Relaxed structures: Ta2C

The amount of Ga in Ta2C was varied, by putting it in place of one Ta atom in cells of 27, 18 and 9 atoms. In each cell the atoms and the lattice relaxed.

Ta2C (P-3m1), relaxed in WC (SIESTA):
{"group": "P-3m1", "cell": {"a": 3.102, "c": 4.929}, "sites": [["C", "1a", 0, 0, 0], ["Ta", "2d", "1/3", "2/3", 0.7462]]}

Ga substituting for Ta in Ta2C (P-3m1), 5.56% Ga, relaxed in r2SCAN (our DFT code):
{"group": "R3m", "cell": {"a": 9.316, "c": 14.835}, "sites": [["C", "9b", 0.2197, 0.4394, 0.7806], ["C", "9b", 0.2218, 0.4436, 0.1118], ["C", "9b", 0.222, 0.111, 0.7774], ["Ga", "3a", 0, 0, 0.0081], ["Ta", "3a", 0, 0, 0.3624], ["Ta", "3a", 0, 0, 0.6924], ["Ta", "9b", 0.1095, 0.2191, 0.1951], ["Ta", "9b", 0.1101, 0.555, 0.1961], ["Ta", "9b", 0.1104, 0.2209, 0.8626], ["Ta", "18c", 0.0038, 0.3369, 0.6944]]}

Ga substituting for Ta in Ta2C (P-3m1), 5.56% Ga, relaxed in PBEsol (our DFT code):
{"group": "R3m", "cell": {"a": 9.271, "c": 14.766}, "sites": [["C", "9b", 0.2199, 0.4398, 0.7802], ["C", "9b", 0.2218, 0.4436, 0.112], ["C", "9b", 0.2221, 0.1111, 0.7774], ["Ga", "3a", 0, 0, 0.009], ["Ta", "3a", 0, 0, 0.3628], ["Ta", "3a", 0, 0, 0.6925], ["Ta", "9b", 0.1095, 0.219, 0.195], ["Ta", "9b", 0.1101, 0.5551, 0.196], ["Ta", "9b", 0.1104, 0.2208, 0.8623], ["Ta", "18c", 0.0035, 0.3367, 0.6945]]}

Ga substituting for Ta in Ta2C (P-3m1), 5.56% Ga, relaxed in r2SCAN+SOC (our DFT code):
{"group": "R3m", "cell": {"a": 9.312, "c": 14.824}, "sites": [["C", "9b", 0.2198, 0.4396, 0.7805], ["C", "9b", 0.2218, 0.4436, 0.1117], ["C", "9b", 0.2221, 0.1111, 0.7775], ["Ga", "3a", 0, 0, 0.0083], ["Ta", "3a", 0, 0, 0.3623], ["Ta", "3a", 0, 0, 0.6925], ["Ta", "9b", 0.1096, 0.2192, 0.195], ["Ta", "9b", 0.1101, 0.5551, 0.196], ["Ta", "9b", 0.1104, 0.2209, 0.8627], ["Ta", "18c", 0.0038, 0.3368, 0.6944]]}

Ga substituting for Ta in Ta2C (P-3m1), 5.56% Ga, relaxed in HSE06 (our DFT code):
{"group": "R3m", "cell": {"a": 9.299, "c": 14.819}, "sites": [["C", "9b", 0.2197, 0.4394, 0.7802], ["C", "9b", 0.2219, 0.4437, 0.1118], ["C", "9b", 0.2219, 0.111, 0.7775], ["Ga", "3a", 0, 0, 0.009], ["Ta", "3a", 0, 0, 0.3627], ["Ta", "3a", 0, 0, 0.6927], ["Ta", "9b", 0.1096, 0.2191, 0.1945], ["Ta", "9b", 0.11, 0.555, 0.1959], ["Ta", "9b", 0.1104, 0.2209, 0.8624], ["Ta", "18c", 0.0037, 0.3369, 0.6947]]}

Ga substituting for Ta in Ta2C (P-3m1), 8.33% Ga, relaxed in r2SCAN (our DFT code):
{"group": "P31m", "cell": {"a": 5.374, "c": 9.906}, "sites": [["C", "3c", 0, 0.3327, 0.4994], ["C", "3c", 0, 0.3428, 0.9957], ["Ga", "1a", 0, 0, 0.1571], ["Ta", "1a", 0, 0, 0.6242], ["Ta", "2b", "1/3", "2/3", 0.1212], ["Ta", "2b", "1/3", "2/3", 0.6267], ["Ta", "3c", 0, 0.6621, 0.3731], ["Ta", "3c", 0, 0.6751, 0.8727]]}

Ga substituting for Ta in Ta2C (P-3m1), 8.33% Ga, relaxed in PBEsol (our DFT code):
{"group": "P31m", "cell": {"a": 5.348, "c": 9.856}, "sites": [["C", "3c", 0, 0.3328, 0.4994], ["C", "3c", 0, 0.3419, 0.9961], ["Ga", "1a", 0, 0, 0.1551], ["Ta", "1a", 0, 0, 0.6241], ["Ta", "2b", "1/3", "2/3", 0.1212], ["Ta", "2b", "1/3", "2/3", 0.6265], ["Ta", "3c", 0, 0.6624, 0.3734], ["Ta", "3c", 0, 0.6751, 0.873]]}

Ga substituting for Ta in Ta2C (P-3m1), 8.33% Ga, relaxed in r2SCAN+SOC (our DFT code):
{"group": "P31m", "cell": {"a": 5.372, "c": 9.894}, "sites": [["C", "3c", 0, 0.3328, 0.4994], ["C", "3c", 0, 0.3425, 0.9959], ["Ga", "1a", 0, 0, 0.1563], ["Ta", "1a", 0, 0, 0.6243], ["Ta", "2b", "1/3", "2/3", 0.1212], ["Ta", "2b", "1/3", "2/3", 0.6267], ["Ta", "3c", 0, 0.6623, 0.3731], ["Ta", "3c", 0, 0.6749, 0.8728]]}

Ga substituting for Ta in Ta2C (P-3m1), 8.33% Ga, relaxed in HSE06 (our DFT code):
{"group": "P31m", "cell": {"a": 5.364, "c": 9.901}, "sites": [["C", "3c", 0, 0.3327, 0.4995], ["C", "3c", 0, 0.342, 0.9958], ["Ga", "1a", 0, 0, 0.156], ["Ta", "1a", 0, 0, 0.6237], ["Ta", "2b", "1/3", "2/3", 0.1205], ["Ta", "2b", "1/3", "2/3", 0.6262], ["Ta", "3c", 0, 0.6623, 0.3736], ["Ta", "3c", 0, 0.675, 0.8734]]}

Ga substituting for Ta in Ta2C (P-3m1), 16.7% Ga, relaxed in r2SCAN (our DFT code):
{"group": "P31m", "cell": {"a": 5.362, "c": 4.943}, "sites": [["C", "3c", 0, 0.3424, 0.9919], ["Ga", "1a", 0, 0, 0.3004], ["Ta", "2b", "1/3", "2/3", 0.243], ["Ta", "3c", 0, 0.6731, 0.7459]]}

Ga substituting for Ta in Ta2C (P-3m1), 16.7% Ga, relaxed in PBEsol (our DFT code):
{"group": "P31m", "cell": {"a": 5.334, "c": 4.916}, "sites": [["C", "3c", 0, 0.3415, 0.9929], ["Ga", "1a", 0, 0, 0.2966], ["Ta", "2b", "1/3", "2/3", 0.2433], ["Ta", "3c", 0, 0.6732, 0.746]]}

Ga substituting for Ta in Ta2C (P-3m1), 16.7% Ga, relaxed in rVV10 (VASP):
{"group": "P31m", "cell": {"a": 5.419, "c": 5.01}, "sites": [["C", "3c", 0, 0.3419, 0.9909], ["Ga", "1a", 0, 0, 0.3084], ["Ta", "2b", "1/3", "2/3", 0.2422], ["Ta", "3c", 0, 0.6725, 0.7448]]}

Ga substituting for Ta in Ta2C (P-3m1), 16.7% Ga, relaxed in r2SCAN+SOC (our DFT code):
{"group": "P31m", "cell": {"a": 5.359, "c": 4.938}, "sites": [["C", "3c", 0, 0.6578, 0.9921], ["Ga", "1a", 0, 0, 0.3001], ["Ta", "2b", "1/3", "2/3", 0.243], ["Ta", "3c", 0, 0.327, 0.7459]]}

Ga substituting for Ta in Ta2C (P-3m1), 16.7% Ga, relaxed in HSE06 (our DFT code):
{"group": "P31m", "cell": {"a": 5.355, "c": 4.936}, "sites": [["C", "3c", 0, 0.658, 0.0076], ["Ga", "1a", 0, 0, 0.7025], ["Ta", "2b", "1/3", "2/3", 0.7581], ["Ta", "3c", 0, 0.327, 0.2528]]}

Ga substituting for Ta in Ta2C (P-3m1), 16.7% Ga, relaxed in WC (SIESTA):
{"group": "P31m", "cell": {"a": 5.35, "c": 4.931}, "sites": [["C", "3c", 0, 0.658, 0.0078], ["Ga", "1a", 0, 0, 0.7002], ["Ta", "2b", "1/3", "2/3", 0.7566], ["Ta", "3c", 0, 0.327, 0.2544]]}
